Relaxed structures: Nd2NiO4

In Nd2NiO4, every Ni atom was replaced by Co, Cu or Pt. Each began in the structure of Nd2NiO4, and the atoms and the lattice relaxed within its symmetry.

Nd2CoO4 (Fmmm), spin-polarized, not the ground state, unstable to distortion according to a learned potential, relaxed in PBEsol:
{"group": "Fmmm", "cell": {"a": 5.212, "b": 5.272, "c": 12.29}, "sites": [["Co", "4a", 0, 0, 0], ["Nd", "8i", 0, 0, 0.3623], ["O", "8e", 0.25, 0.25, 0], ["O", "8i", 0, 0, 0.1767]]}

Nd2CuO4 (Fmmm), spin-polarized, unstable to distortion according to a learned potential, relaxed in PBEsol:
{"group": "Fmmm", "cell": {"a": 5.244, "b": 5.253, "c": 12.655}, "sites": [["Cu", "4a", 0, 0, 0], ["Nd", "8i", 0, 0, 0.3609], ["O", "8e", 0.25, 0.25, 0], ["O", "8i", 0, 0, 0.1857]]}

Nd2PtO4 (Cmmm), held on the lattice of Nd2NiO4, spin-polarized, relaxed in PBEsol:
{"group": "Cmmm", "cell": {"a": 5.276, "b": 12.17, "c": 5.331}, "sites": [["Nd", "4i", 0, 0.3609, 0], ["Nd", "4j", 0, 0.1393, 0.5], ["O", "4i", 0, 0.1903, 0], ["O", "4j", 0, 0.3099, 0.5], ["O", "8o", 0.2496, 0, 0.2504], ["Pt", "2a", 0, 0, 0], ["Pt", "2c", 0, 0.5, 0.5]]}
